Relaxed structures: PtS

Shear strain was applied to PtS between [110] and [001]. The strain is the decrease of the right angle between them, in hundredths of a radian. Only the atoms relaxed in the strained cells.

PtS (P42/mmc), relaxed in BLYP (VASP):
{"group": "P4_2/mmc", "cell": {"a": 3.608, "c": 6.213}, "sites": [["Pt", "2c", 0, 0.5, 0], ["S", "2e", 0, 0, 0.25]]}

PtS (P42/mmc), +0.75% shear strain between [110] and [001], relaxed in r2SCAN (VASP):
{"group": "C2/c", "cell": {"a": 4.945, "b": 4.945, "c": 6.111, "beta": 90.43}, "sites": [["Pt", "4c", 0.25, 0.25, 0], ["S", "4e", 0, 0.002, 0.25]]}

PtS (P42/mmc), +0.75% shear strain between [110] and [001], relaxed in PBEsol (Quantum ESPRESSO):
{"group": "C2/c", "cell": {"a": 4.911, "b": 4.911, "c": 6.066, "beta": 90.43}, "sites": [["Pt", "4c", 0.25, 0.25, 0], ["S", "4e", 0, 0.002, 0.25]]}

PtS (P42/mmc), +0.75% shear strain between [110] and [001], relaxed in BEEF-vdW (VASP):
{"group": "C2/c", "cell": {"a": 5.005, "b": 5.005, "c": 6.161, "beta": 90.43}, "sites": [["Pt", "4c", 0.25, 0.25, 0], ["S", "4e", 0, 0.002, 0.25]]}

PtS (P42/mmc), +1.5% shear strain between [110] and [001], relaxed in r2SCAN (VASP):
{"group": "C2/c", "cell": {"a": 4.945, "b": 4.945, "c": 6.112, "beta": 90.86}, "sites": [["Pt", "4c", 0.25, 0.25, 0], ["S", "4e", 0, 0.004, 0.25]]}

PtS (P42/mmc), +1.5% shear strain between [110] and [001], relaxed in PBEsol (Quantum ESPRESSO):
{"group": "C2/c", "cell": {"a": 4.911, "b": 4.911, "c": 6.066, "beta": 90.86}, "sites": [["Pt", "4c", 0.25, 0.25, 0], ["S", "4e", 0, 0.0041, 0.25]]}

PtS (P42/mmc), +1.5% shear strain between [110] and [001], relaxed in BEEF-vdW (VASP):
{"group": "C2/c", "cell": {"a": 5.005, "b": 5.005, "c": 6.161, "beta": 90.86}, "sites": [["Pt", "4c", 0.25, 0.25, 0], ["S", "4e", 0, 0.0039, 0.25]]}

PtS (P42/mmc), +2.25% shear strain between [110] and [001], relaxed in r2SCAN (VASP):
{"group": "C2/c", "cell": {"a": 4.945, "b": 4.945, "c": 6.112, "beta": 91.29}, "sites": [["Pt", "4c", 0.25, 0.25, 0], ["S", "4e", 0, 0.006, 0.25]]}

PtS (P42/mmc), +2.25% shear strain between [110] and [001], relaxed in PBEsol (Quantum ESPRESSO):
{"group": "C2/c", "cell": {"a": 4.911, "b": 4.911, "c": 6.066, "beta": 91.29}, "sites": [["Pt", "4c", 0.25, 0.25, 0], ["S", "4e", 0, 0.0061, 0.25]]}

PtS (P42/mmc), +2.25% shear strain between [110] and [001], relaxed in BLYP (VASP):
{"group": "C2/c", "cell": {"a": 5.104, "b": 5.103, "c": 6.213, "beta": 91.29}, "sites": [["Pt", "4c", 0.25, 0.25, 0], ["S", "4e", 0, 0.0054, 0.25]]}

PtS (P42/mmc), +2.25% shear strain between [110] and [001], relaxed in BEEF-vdW (VASP):
{"group": "C2/c", "cell": {"a": 5.006, "b": 5.005, "c": 6.161, "beta": 91.29}, "sites": [["Pt", "4c", 0.25, 0.25, 0], ["S", "4e", 0, 0.0059, 0.25]]}
